Relaxed structures: Gd3ScO

Hydrostatic pressure was applied to Gd3ScO. The atoms and the lattice relaxed at each pressure.

Gd3ScO (Pm-3m), spin-polarized, not the ground state, relaxed in AM05+U (VASP):
{"group": "Pm-3m", "cell": {"a": 4.867}, "sites": [["Gd", "3c", 0, 0.5, 0.5], ["O", "1b", 0.5, 0.5, 0.5], ["Sc", "1a", 0, 0, 0]]}

Gd3ScO (Pm-3m), spin-polarized, not the ground state, relaxed in HISS (our DFT code):
{"group": "Pm-3m", "cell": {"a": 4.982}, "sites": [["Gd", "3c", 0, 0.5, 0.5], ["O", "1b", 0.5, 0.5, 0.5], ["Sc", "1a", 0, 0, 0]]}

Gd3ScO (Pm-3m), spin-polarized, not the ground state, relaxed in HSE06 (our DFT code):
{"group": "Pm-3m", "cell": {"a": 4.982}, "sites": [["Gd", "3c", 0, 0.5, 0.5], ["O", "1b", 0.5, 0.5, 0.5], ["Sc", "1a", 0, 0, 0]]}

Gd3ScO (Pm-3m), at 1.5 GPa, spin-polarized, not the ground state, relaxed in PBEsol (our DFT code):
{"group": "Pm-3m", "cell": {"a": 4.793}, "sites": [["Gd", "3c", 0, 0.5, 0.5], ["O", "1b", 0.5, 0.5, 0.5], ["Sc", "1a", 0, 0, 0]]}

Gd3ScO (Pm-3m), at 1.5 GPa, spin-polarized, not the ground state, relaxed in AM05+U (VASP):
{"group": "Pm-3m", "cell": {"a": 4.833}, "sites": [["Gd", "3c", 0, 0.5, 0.5], ["O", "1b", 0.5, 0.5, 0.5], ["Sc", "1a", 0, 0, 0]]}

Gd3ScO (Pm-3m), at 1.5 GPa, spin-polarized, not the ground state, relaxed in HISS (our DFT code):
{"group": "Pm-3m", "cell": {"a": 4.949}, "sites": [["Gd", "3c", 0, 0.5, 0.5], ["O", "1b", 0.5, 0.5, 0.5], ["Sc", "1a", 0, 0, 0]]}

Gd3ScO (Pm-3m), at 1.5 GPa, spin-polarized, not the ground state, relaxed in HSE06 (our DFT code):
{"group": "Pm-3m", "cell": {"a": 4.946}, "sites": [["Gd", "3c", 0, 0.5, 0.5], ["O", "1b", 0.5, 0.5, 0.5], ["Sc", "1a", 0, 0, 0]]}

Gd3ScO (Pm-3m), at 3 GPa, spin-polarized, not the ground state, relaxed in PBEsol (our DFT code):
{"group": "Pm-3m", "cell": {"a": 4.762}, "sites": [["Gd", "3c", 0, 0.5, 0.5], ["O", "1b", 0.5, 0.5, 0.5], ["Sc", "1a", 0, 0, 0]]}

Gd3ScO (Pm-3m), at 3 GPa, spin-polarized, not the ground state, relaxed in AM05+U (VASP):
{"group": "Pm-3m", "cell": {"a": 4.802}, "sites": [["Gd", "3c", 0, 0.5, 0.5], ["O", "1b", 0.5, 0.5, 0.5], ["Sc", "1a", 0, 0, 0]]}

Gd3ScO (Pm-3m), at 3 GPa, spin-polarized, not the ground state, relaxed in HISS (our DFT code):
{"group": "Pm-3m", "cell": {"a": 4.917}, "sites": [["Gd", "3c", 0, 0.5, 0.5], ["O", "1b", 0.5, 0.5, 0.5], ["Sc", "1a", 0, 0, 0]]}

Gd3ScO (Pm-3m), at 3 GPa, spin-polarized, not the ground state, relaxed in HSE06 (our DFT code):
{"group": "Pm-3m", "cell": {"a": 4.913}, "sites": [["Gd", "3c", 0, 0.5, 0.5], ["O", "1b", 0.5, 0.5, 0.5], ["Sc", "1a", 0, 0, 0]]}

Gd3ScO (Pm-3m), at 4.5 GPa, spin-polarized, not the ground state, relaxed in PBEsol (our DFT code):
{"group": "Pm-3m", "cell": {"a": 4.734}, "sites": [["Gd", "3c", 0, 0.5, 0.5], ["O", "1b", 0.5, 0.5, 0.5], ["Sc", "1a", 0, 0, 0]]}

Gd3ScO (Pm-3m), at 4.5 GPa, spin-polarized, not the ground state, relaxed in AM05+U (VASP):
{"group": "Pm-3m", "cell": {"a": 4.772}, "sites": [["Gd", "3c", 0, 0.5, 0.5], ["O", "1b", 0.5, 0.5, 0.5], ["Sc", "1a", 0, 0, 0]]}

Gd3ScO (Pm-3m), at 4.5 GPa, spin-polarized, not the ground state, relaxed in HISS (our DFT code):
{"group": "Pm-3m", "cell": {"a": 4.888}, "sites": [["Gd", "3c", 0, 0.5, 0.5], ["O", "1b", 0.5, 0.5, 0.5], ["Sc", "1a", 0, 0, 0]]}

Gd3ScO (Pm-3m), at 4.5 GPa, spin-polarized, not the ground state, relaxed in HSE06 (our DFT code):
{"group": "Pm-3m", "cell": {"a": 4.881}, "sites": [["Gd", "3c", 0, 0.5, 0.5], ["O", "1b", 0.5, 0.5, 0.5], ["Sc", "1a", 0, 0, 0]]}

Gd3ScO (Pm-3m), at 6 GPa, spin-polarized, not the ground state, relaxed in PBEsol (our DFT code):
{"group": "Pm-3m", "cell": {"a": 4.707}, "sites": [["Gd", "3c", 0, 0.5, 0.5], ["O", "1b", 0.5, 0.5, 0.5], ["Sc", "1a", 0, 0, 0]]}

Gd3ScO (Pm-3m), at 6 GPa, spin-polarized, not the ground state, relaxed in AM05+U (VASP):
{"group": "Pm-3m", "cell": {"a": 4.745}, "sites": [["Gd", "3c", 0, 0.5, 0.5], ["O", "1b", 0.5, 0.5, 0.5], ["Sc", "1a", 0, 0, 0]]}

Gd3ScO (Pm-3m), at 6 GPa, spin-polarized, not the ground state, relaxed in r2SCAN (VASP):
{"group": "Pm-3m", "cell": {"a": 4.794}, "sites": [["Gd", "3c", 0, 0.5, 0.5], ["O", "1b", 0.5, 0.5, 0.5], ["Sc", "1a", 0, 0, 0]]}

Gd3ScO (Pm-3m), at 6 GPa, spin-polarized, not the ground state, relaxed in HISS (our DFT code):
{"group": "Pm-3m", "cell": {"a": 4.861}, "sites": [["Gd", "3c", 0, 0.5, 0.5], ["O", "1b", 0.5, 0.5, 0.5], ["Sc", "1a", 0, 0, 0]]}

Gd3ScO (Pm-3m), at 6 GPa, spin-polarized, not the ground state, relaxed in HSE06 (our DFT code):
{"group": "Pm-3m", "cell": {"a": 4.83}, "sites": [["Gd", "3c", 0, 0.5, 0.5], ["O", "1b", 0.5, 0.5, 0.5], ["Sc", "1a", 0, 0, 0]]}
